Relaxed structures: Pt5Sn

Superlattices of Pt5Sn and Pt5Pb were built with (010) interfaces. Each has n planes of Sn and then n of Pb, and n was varied. Each stands free: its atoms and lattice relaxed, so the two kinds of layer share one in-plane lattice. The two pure crystals are given unstrained, in the same structure.

Pt5Sn (Cmmm), relaxed in PBEsol:
{"group": "Cmmm", "cell": {"a": 3.988, "b": 11.914, "c": 3.967}, "sites": [["Pt", "2a", 0, 0, 0], ["Pt", "4i", 0, 0.3314, 0], ["Pt", "4j", 0, 0.1652, 0.5], ["Sn", "2c", 0, 0.5, 0.5]]}

Pt10SnPb (Pmmm), 1 + 1 superlattice, relaxed in PBEsol:
{"group": "Pmmm", "cell": {"a": 3.967, "b": 4.034, "c": 11.975}, "sites": [["Pb", "1f", 0.5, 0.5, 0], ["Pt", "1a", 0, 0, 0], ["Pt", "1g", 0, 0.5, 0.5], ["Pt", "2q", 0, 0, 0.3342], ["Pt", "2r", 0, 0.5, 0.1743], ["Pt", "2s", 0.5, 0, 0.1708], ["Pt", "2t", 0.5, 0.5, 0.3379], ["Sn", "1d", 0.5, 0, 0.5]]}

Pt10SnPb (Pmma), 2 + 2 superlattice, relaxed in PBEsol:
{"group": "Pmma", "cell": {"a": 4.036, "b": 3.969, "c": 23.925}, "sites": [["Pb", "2f", 0.25, 0.5, 0.6267], ["Pt", "2e", 0.25, 0, 0.0402], ["Pt", "2e", 0.25, 0, 0.2062], ["Pt", "2e", 0.25, 0, 0.3733], ["Pt", "2e", 0.25, 0, 0.5399], ["Pt", "2e", 0.25, 0, 0.7138], ["Pt", "2e", 0.25, 0, 0.8768], ["Pt", "2f", 0.25, 0.5, 0.2879], ["Pt", "2f", 0.25, 0.5, 0.4584], ["Pt", "2f", 0.25, 0.5, 0.7955], ["Pt", "2f", 0.25, 0.5, 0.9581], ["Sn", "2f", 0.25, 0.5, 0.1233]]}

Pt5Pb (Cmmm), relaxed in PBEsol:
{"group": "Cmmm", "cell": {"a": 4.091, "b": 12.071, "c": 3.942}, "sites": [["Pb", "2c", 0, 0.5, 0.5], ["Pt", "2a", 0, 0, 0], ["Pt", "4i", 0, 0.3284, 0], ["Pt", "4j", 0, 0.1675, 0.5]]}
